Crystal record: HgNb2 (P63/mmc)

This crystal was modelled from MgNb2 (P63/mmc; itself made from Zr2Al by substitution) by replacing Mg by Hg.

Method
GPAW relaxed the cell in PBEsol, with GPAW's PBE PAW data sets, plane waves to 550 eV, Gaussian smearing of 0.1 eV. A copy was also relaxed with the machine-learned potential MACE-MPA-0 and PW91 (VASP).

Computing times, on virtual CPUs of a shared server
Method | k-points | One run
PBEsol (GPAW) | 10×10×7 | 2.8 min on 2 CPUs
PW91 (VASP) | 10×10×7 | not given
r2SCAN+rVV10 (VASP) | 10×10×7 | not given
MACE-MPA-0 | n/a | under 1 s on 1 CPU
One run is the wall time to compute the 6-atom cell from scratch, at fixed geometry with those k-points, plus any analysis of its bands, orbitals and charges, which differs between methods.

The density of states is a broadened average over interpolated bands, and can be 20% or more from the value at the Fermi level itself.

Structure
The crystal is hexagonal (P63/mmc). Its primitive cell in POSCAR format:
HgNb2
1.0
4.7409 0 0
-2.3705 4.1058 0
0 0 5.6103
Hg Nb
2 4
Direct
0.3333 0.6667 0.25
0.6667 0.3333 0.75
0 0 0
0 0 0.5
0.3333 0.6667 0.75
0.6667 0.3333 0.25

Stability
At 0 K, MACE-MPA-0 finds a vibration that is very soft or unstable. In PBEsol it is unstable against its elements.

Properties
Property | Method and value
Formation energy (eV/atom) | PBEsol gives 0.170, MACE-MPA-0 gives 0.239, PW91 gives 0.258
Volume per atom (Å³) | PBEsol gives 18.20, MACE-MPA-0 gives 18.78, PW91 gives 18.98
Bulk modulus (GPa) | MACE-MPA-0 gives 161
Density of states at E_F (states/eV per atom) | PBEsol gives 0.60, PW91 gives 0.64

It has no band gap in PBEsol, and the states at the Fermi level are mainly Nb d.